Relaxed structures: Cd5ZnSe2Te4

One point defect at a time was put into Cd5ZnSe2Te4: Cd-on-Zn antisite; Se vacancy (site 1 of 2). The perfect cell has 48 atoms. Its lattice was held, and the atoms relaxed.

Cd5ZnSe2Te4 (P3m1), relaxed in HSE06:
{"group": "P3m1", "cell": {"a": 4.492, "c": 22.052}, "sites": [["Cd", "1a", 0, 0, 0.4992], ["Cd", "1a", 0, 0, 0.9899], ["Cd", "1b", "1/3", "2/3", 0.3427], ["Cd", "1b", "1/3", "2/3", 0.8333], ["Cd", "1c", "2/3", "1/3", 0.166], ["Se", "1a", 0, 0, 0.3788], ["Se", "1a", 0, 0, 0.8695], ["Te", "1b", "1/3", "2/3", 0.214], ["Te", "1b", "1/3", "2/3", 0.7043], ["Te", "1c", "2/3", "1/3", 0.0379], ["Te", "1c", "2/3", "1/3", 0.5469], ["Zn", "1c", "2/3", "1/3", 0.6675]]}

Cd5ZnSe2Te4 (P3m1), relaxed in PBEsol:
{"group": "P3m1", "cell": {"a": 4.441, "c": 21.802}, "sites": [["Cd", "1a", 0, 0, 0.0104], ["Cd", "1a", 0, 0, 0.5007], ["Cd", "1b", "1/3", "2/3", 0.1669], ["Cd", "1b", "1/3", "2/3", 0.657], ["Cd", "1c", "2/3", "1/3", 0.8342], ["Se", "1a", 0, 0, 0.1309], ["Se", "1a", 0, 0, 0.6212], ["Te", "1b", "1/3", "2/3", 0.2961], ["Te", "1b", "1/3", "2/3", 0.7858], ["Te", "1c", "2/3", "1/3", 0.4526], ["Te", "1c", "2/3", "1/3", 0.9621], ["Zn", "1c", "2/3", "1/3", 0.3322]]}

Cd5ZnSe2Te4 (P3m1), relaxed in r2SCAN+rVV10:
{"group": "P3m1", "cell": {"a": 4.456, "c": 21.898}, "sites": [["Cd", "1a", 0, 0, 0.0107], ["Cd", "1a", 0, 0, 0.5007], ["Cd", "1b", "1/3", "2/3", 0.167], ["Cd", "1b", "1/3", "2/3", 0.6568], ["Cd", "1c", "2/3", "1/3", 0.8342], ["Se", "1a", 0, 0, 0.1311], ["Se", "1a", 0, 0, 0.6211], ["Te", "1b", "1/3", "2/3", 0.2961], ["Te", "1b", "1/3", "2/3", 0.7855], ["Te", "1c", "2/3", "1/3", 0.4524], ["Te", "1c", "2/3", "1/3", 0.9622], ["Zn", "1c", "2/3", "1/3", 0.3322]]}

A neutral Cd-on-Zn antisite in Cd5ZnSe2Te4 (P3m1), 48-atom cell, relaxed in HSE06:
{"group": "P3m1", "cell": {"a": 8.983, "c": 22.052}, "sites": [["Cd", "1a", 0, 0, 0.3329], ["Cd", "1a", 0, 0, 0.8339], ["Cd", "1b", "1/3", "2/3", 0.1666], ["Cd", "1b", "1/3", "2/3", 0.6591], ["Cd", "1c", "2/3", "1/3", 0.008], ["Cd", "1c", "2/3", "1/3", 0.5007], ["Cd", "3d", 0.1666, 0.3332, 0.0098], ["Cd", "3d", 0.1687, 0.3374, 0.5026], ["Cd", "3d", 0.3337, 0.1668, 0.6575], ["Cd", "3d", 0.3351, 0.1676, 0.1648], ["Cd", "3d", 0.5003, 0.0005, 0.834], ["Se", "1c", "2/3", "1/3", 0.1279], ["Se", "1c", "2/3", "1/3", 0.6212], ["Se", "3d", 0.1668, 0.3335, 0.1301], ["Se", "3d", 0.1674, 0.3348, 0.6228], ["Te", "1a", 0, 0, 0.4602], ["Te", "1a", 0, 0, 0.962], ["Te", "1b", "1/3", "2/3", 0.2956], ["Te", "1b", "1/3", "2/3", 0.7871], ["Te", "3d", 0.0002, 0.5001, 0.453], ["Te", "3d", 0.0009, 0.5005, 0.9617], ["Te", "3d", 0.3334, 0.1667, 0.7861], ["Te", "3d", 0.346, 0.173, 0.2934], ["Zn", "3d", 0.0003, 0.5001, 0.3324]]}

A neutral Cd-on-Zn antisite in Cd5ZnSe2Te4 (P3m1), 48-atom cell, relaxed in PBEsol:
{"group": "P3m1", "cell": {"a": 8.883, "c": 21.802}, "sites": [["Cd", "1a", 0, 0, 0.3328], ["Cd", "1a", 0, 0, 0.834], ["Cd", "1b", "1/3", "2/3", 0.1667], ["Cd", "1b", "1/3", "2/3", 0.659], ["Cd", "1c", "2/3", "1/3", 0.008], ["Cd", "1c", "2/3", "1/3", 0.5005], ["Cd", "3d", 0.1665, 0.3331, 0.0101], ["Cd", "3d", 0.169, 0.3379, 0.5025], ["Cd", "3d", 0.3337, 0.1669, 0.6572], ["Cd", "3d", 0.3352, 0.1676, 0.165], ["Cd", "3d", 0.5003, 0.0006, 0.8341], ["Se", "1c", "2/3", "1/3", 0.1281], ["Se", "1c", "2/3", "1/3", 0.621], ["Se", "3d", 0.1667, 0.3335, 0.1306], ["Se", "3d", 0.1674, 0.3349, 0.6228], ["Te", "1a", 0, 0, 0.4602], ["Te", "1a", 0, 0, 0.9619], ["Te", "1b", "1/3", "2/3", 0.2959], ["Te", "1b", "1/3", "2/3", 0.7871], ["Te", "3d", 0.0002, 0.5001, 0.4525], ["Te", "3d", 0.0011, 0.5006, 0.9618], ["Te", "3d", 0.3334, 0.1667, 0.7859], ["Te", "3d", 0.3467, 0.1733, 0.2936], ["Zn", "3d", 0.0006, 0.5003, 0.3321]]}

A neutral Cd-on-Zn antisite in Cd5ZnSe2Te4 (P3m1), 48-atom cell, relaxed in r2SCAN:
{"group": "P3m1", "cell": {"a": 8.966, "c": 22.02}, "sites": [["Cd", "1a", 0, 0, 0.3329], ["Cd", "1a", 0, 0, 0.834], ["Cd", "1b", "1/3", "2/3", 0.1669], ["Cd", "1b", "1/3", "2/3", 0.659], ["Cd", "1c", "2/3", "1/3", 0.0081], ["Cd", "1c", "2/3", "1/3", 0.5004], ["Cd", "3d", 0.1666, 0.3331, 0.0103], ["Cd", "3d", 0.169, 0.338, 0.5025], ["Cd", "3d", 0.3337, 0.1668, 0.6571], ["Cd", "3d", 0.3353, 0.1676, 0.165], ["Cd", "3d", 0.5003, 0.0007, 0.8341], ["Se", "1c", "2/3", "1/3", 0.1281], ["Se", "1c", "2/3", "1/3", 0.6208], ["Se", "3d", 0.1668, 0.3335, 0.1306], ["Se", "3d", 0.1675, 0.335, 0.6227], ["Te", "1a", 0, 0, 0.4604], ["Te", "1a", 0, 0, 0.962], ["Te", "1b", "1/3", "2/3", 0.296], ["Te", "1b", "1/3", "2/3", 0.787], ["Te", "3d", 0.0002, 0.5001, 0.4524], ["Te", "3d", 0.0011, 0.5005, 0.9619], ["Te", "3d", 0.3334, 0.1667, 0.7858], ["Te", "3d", 0.3469, 0.1734, 0.2936], ["Zn", "3d", 0.0003, 0.5002, 0.3322]]}

A neutral Cd-on-Zn antisite in Cd5ZnSe2Te4 (P3m1), 48-atom cell, relaxed in r2SCAN+rVV10:
{"group": "P3m1", "cell": {"a": 8.912, "c": 21.898}, "sites": [["Cd", "1a", 0, 0, 0.333], ["Cd", "1a", 0, 0, 0.834], ["Cd", "1b", "1/3", "2/3", 0.1668], ["Cd", "1b", "1/3", "2/3", 0.6591], ["Cd", "1c", "2/3", "1/3", 0.0082], ["Cd", "1c", "2/3", "1/3", 0.5005], ["Cd", "3d", 0.1665, 0.333, 0.0105], ["Cd", "3d", 0.1692, 0.3385, 0.5026], ["Cd", "3d", 0.3336, 0.1668, 0.6569], ["Cd", "3d", 0.3353, 0.1677, 0.165], ["Cd", "3d", 0.5004, 0.0009, 0.8342], ["Se", "1c", "2/3", "1/3", 0.1282], ["Se", "1c", "2/3", "1/3", 0.6209], ["Se", "3d", 0.1668, 0.3335, 0.1308], ["Se", "3d", 0.1675, 0.3351, 0.6228], ["Te", "1a", 0, 0, 0.4605], ["Te", "1a", 0, 0, 0.962], ["Te", "1b", "1/3", "2/3", 0.296], ["Te", "1b", "1/3", "2/3", 0.787], ["Te", "3d", 0.0001, 0.5001, 0.4522], ["Te", "3d", 0.0012, 0.5006, 0.9619], ["Te", "3d", 0.3334, 0.1667, 0.7855], ["Te", "3d", 0.3469, 0.1734, 0.2936], ["Zn", "3d", 0.0005, 0.5002, 0.332]]}

A neutral Se vacancy (site 1 of 2) in Cd5ZnSe2Te4 (P3m1), 48-atom cell, relaxed in HSE06:
47
Lattice="8.9831 0 0 -4.4916 7.7796 0 0 0 22.0516" pbc="T T T"
Cd 2.235 3.727 0.098
Cd 6.739 3.727 0.098
Cd 4.487 -0.001 0.217
Cd 4.487 7.437 1.036
Se 2.331 3.95 2.796
Se 6.642 3.95 2.796
Se -0.005 7.703 2.886
Cd -2.597 6.614 3.397
Cd 2.587 6.614 3.397
Cd 4.487 2.481 3.655
Cd -0.005 3.38 3.804
Te -2.297 6.596 6.322
Te 2.287 6.596 6.322
Te -0.005 2.696 6.504
Te 4.487 2.684 6.486
Zn -0.005 5.341 7.221
Zn 2.267 1.358 7.277
Zn 6.706 1.358 7.277
Zn 4.487 5.309 7.272
Te 2.232 1.343 9.945
Te 6.742 1.343 9.945
Te 4.487 5.235 9.94
Te -0.005 5.273 9.907
Cd -0.005 0.036 11.034
Cd 4.487 0.067 11.041
Cd -2.239 3.941 11.016
Cd 2.23 3.941 11.016
Se 4.487 0.001 13.7
Se 2.248 3.876 13.692
Se 6.726 3.876 13.692
Se 4.487 7.775 13.689
Cd -0.005 2.583 14.53
Cd -2.252 6.471 14.512
Cd 2.243 6.471 14.512
Cd 4.487 2.576 14.597
Te -0.005 2.505 17.382
Te -2.261 6.412 17.353
Te 2.251 6.412 17.353
Te 4.487 2.467 17.475
Cd -0.005 5.115 18.407
Cd 4.487 5.106 18.445
Cd 2.194 1.18 18.551
Cd 6.779 1.18 18.551
Te -0.005 5.135 21.222
Te 4.487 5.127 21.279
Te 2.045 1.047 21.411
Te 6.928 1.047 21.411

A neutral Se vacancy (site 1 of 2) in Cd5ZnSe2Te4 (P3m1), 48-atom cell, relaxed in PBEsol:
47
Lattice="8.8827 0 0 -4.4414 7.6927 0 0 0 21.8024" pbc="T T T"
Cd 2.212 3.68 0.093
Cd 6.662 3.68 0.093
Cd 4.437 0.018 0.234
Cd 4.437 7.349 1.09
Se 2.319 3.917 2.759
Se 6.554 3.917 2.759
Se -0.005 7.603 2.875
Cd -2.592 6.56 3.339
Cd 2.583 6.56 3.339
Cd 4.437 2.451 3.615
Cd -0.005 3.356 3.757
Te -2.274 6.522 6.235
Te 2.264 6.522 6.235
Te -0.005 2.656 6.434
Te 4.437 2.655 6.419
Zn -0.005 5.28 7.104
Zn 2.242 1.337 7.183
Zn 6.632 1.337 7.183
Zn 4.437 5.251 7.178
Te 2.204 1.321 9.819
Te 6.669 1.321 9.819
Te -0.005 5.215 9.766
Te 4.437 5.171 9.812
Cd -0.005 0.028 10.908
Cd 4.437 0.064 10.911
Cd -2.21 3.894 10.881
Cd 2.2 3.894 10.881
Se 4.437 0.001 13.545
Se 2.225 3.829 13.534
Se 6.648 3.829 13.534
Se 4.437 7.687 13.537
Cd -2.226 6.396 14.341
Cd 2.217 6.396 14.341
Cd 4.437 2.546 14.444
Cd -0.005 2.556 14.363
Te -0.005 2.48 17.188
Te -2.235 6.343 17.155
Te 2.226 6.343 17.155
Te 4.437 2.434 17.3
Cd -0.005 5.062 18.212
Cd 4.437 5.054 18.246
Cd 2.161 1.164 18.362
Cd 6.712 1.164 18.362
Te -0.005 5.091 20.993
Te 4.437 5.093 21.051
Te 1.996 1.017 21.194
Te 6.877 1.017 21.194

A neutral Se vacancy (site 1 of 2) in Cd5ZnSe2Te4 (P3m1), 48-atom cell, relaxed in r2SCAN:
47
Lattice="8.9657 0 0 -4.4829 7.7645 0 0 0 22.0197" pbc="T T T"
Cd 2.236 3.719 0.101
Cd 6.721 3.719 0.101
Cd 4.478 0.004 0.236
Cd 4.478 7.424 1.088
Se 2.337 3.949 2.796
Se 6.619 3.949 2.796
Se -0.005 7.67 2.901
Cd -2.618 6.618 3.382
Cd 2.609 6.618 3.382
Cd 4.478 2.465 3.652
Cd -0.005 3.398 3.795
Te -2.294 6.581 6.311
Te 2.284 6.581 6.311
Te -0.005 2.682 6.492
Te 4.478 2.676 6.483
Zn -0.005 5.325 7.192
Zn 2.263 1.351 7.259
Zn 6.693 1.351 7.259
Zn 4.478 5.297 7.256
Te 2.225 1.339 9.915
Te 6.731 1.339 9.915
Te 4.478 5.222 9.911
Te -0.005 5.266 9.869
Cd -0.005 0.032 11.013
Cd 4.478 0.07 11.017
Cd -2.232 3.934 10.992
Cd 2.222 3.934 10.992
Se 4.478 0.002 13.674
Se 2.245 3.866 13.666
Se 6.712 3.866 13.666
Se 4.478 7.76 13.664
Cd -0.005 2.579 14.504
Cd -2.247 6.458 14.481
Cd 2.238 6.458 14.481
Cd 4.478 2.571 14.58
Te -2.256 6.401 17.321
Te 2.246 6.401 17.321
Te -0.005 2.498 17.355
Te 4.478 2.458 17.46
Cd -0.005 5.105 18.387
Cd 4.478 5.099 18.424
Cd 2.186 1.174 18.541
Cd 6.77 1.174 18.541
Te -0.005 5.128 21.199
Te 4.478 5.133 21.256
Te 2.032 1.038 21.401
Te 6.924 1.038 21.401

A neutral Se vacancy (site 1 of 2) in Cd5ZnSe2Te4 (P3m1), 48-atom cell, relaxed in r2SCAN+rVV10:
47
Lattice="8.912 0 0 -4.456 7.718 0 0 0 21.8975" pbc="T T T"
Cd 2.229 3.706 0.105
Cd 6.673 3.706 0.105
Cd 4.451 0.004 0.259
Cd 4.451 7.405 1.092
Se 2.338 3.932 2.783
Se 6.564 3.932 2.783
Se -0.005 7.591 2.908
Cd -2.645 6.595 3.364
Cd 2.635 6.595 3.364
Cd 4.451 2.428 3.624
Cd -0.005 3.379 3.754
Te -2.281 6.534 6.267
Te 2.272 6.534 6.267
Te -0.005 2.651 6.441
Te 4.451 2.657 6.442
Zn -0.005 5.28 7.131
Zn 2.25 1.337 7.211
Zn 6.652 1.337 7.211
Zn 4.451 5.259 7.211
Te -0.005 5.234 9.799
Te 2.209 1.327 9.854
Te 6.693 1.327 9.854
Te 4.451 5.184 9.853
Cd -2.213 3.908 10.931
Cd 2.204 3.908 10.931
Cd -0.005 0.027 10.953
Cd 4.451 0.069 10.953
Se 4.451 0.004 13.597
Se 2.233 3.84 13.592
Se 6.67 3.84 13.592
Se 4.451 7.714 13.59
Cd -0.005 2.565 14.423
Cd -2.233 6.42 14.395
Cd 2.223 6.42 14.395
Cd 4.451 2.555 14.51
Te -2.241 6.366 17.22
Te 2.232 6.366 17.22
Te -0.005 2.485 17.26
Te 4.451 2.441 17.375
Cd -0.005 5.078 18.29
Cd 4.451 5.074 18.323
Cd 2.168 1.166 18.451
Cd 6.734 1.166 18.451
Te -0.005 5.103 21.085
Te 4.451 5.129 21.139
Te 2.018 1.033 21.294
Te 6.885 1.033 21.294
